Crystal record: CaMg2Rh (Pnma)

The starting structure is a calculated one from the Materials Cloud three-dimensional crystals database, as copied in the data set Massive Atomic Diversity.

Method
Our DFT code relaxed the cell in r2SCAN, with our DFT code's soft PAW datasets, plane waves to 500 eV, Gaussian smearing of 0.1 eV. That geometry also served for the hybrid HSE06 (our DFT code). A copy was also relaxed with PBEsol (our DFT code) and the machine-learned potential PET-MAD-S 1.6.

Computing times, on virtual CPUs of a shared AMD EPYC server
Method | k-points | One run
r2SCAN (our DFT code) | 4×4×5 | 1.8 min on 1 CPU
r2SCAN (VASP) | 4×4×5 | not given
PBEsol (our DFT code) | 4×4×5 | 82 s on 1 CPU
r2SCAN+SOC (our DFT code) | 4×4×5 | 68 s on 4 CPUs
HSE06 (our DFT code) | 4×4×5 | 66 s on 8 CPUs
HISS (our DFT code) | 4×4×5 | 64 s on 8 CPUs
PET-MAD-S 1.6 | n/a | under 1 s on 1 CPU
One run is the wall time to compute the 16-atom cell from scratch, at fixed geometry with those k-points, plus any analysis of its bands, orbitals and charges, which differs between methods.

HSE06 tends to make a metal's bands too wide and its moments too large, so a GGA is often nearer to measurement. The density of states is a broadened average over interpolated bands, and can be 20% or more from the value at the Fermi level itself.

Structure
{"space_group": "Pnma (No. 62)", "abc_angstrom": [7.863, 7.8, 5.689], "angles": [90, 90, 90], "sites": [["Mg", "8d", 0.1652, 0.0578, 0.6043], ["Ca", "4c", 0.0346, 0.25, 0.0973], ["Rh", "4c", 0.1267, 0.75, 0.3803]]}

Properties
Property | r2SCAN | HSE06 | PBEsol | PET-MAD-S 1.6
Formation energy (eV/atom) | −0.386 | n/a | −0.350 | −0.400
Volume per atom (Å³) | 21.81 | n/a | 21.39 | 21.66
Bulk modulus (GPa) | n/a | n/a | 57 | 54
Density of states within 0.4 eV of E_F (states/eV per atom) | 0.48 | 0.42 | 0.50 | n/a
Shear modulus (GPa) | n/a | n/a | 25 | 26
Debye temperature from elasticity (K) | n/a | n/a | 311 | 316
Highest phonon at Γ (cm⁻¹) | n/a | n/a | 301 | 301

It has no band gap in r2SCAN. It has none in HSE06 or HISS either.

Stability
At 0 K, PBEsol finds no imaginary vibration at the zone centre.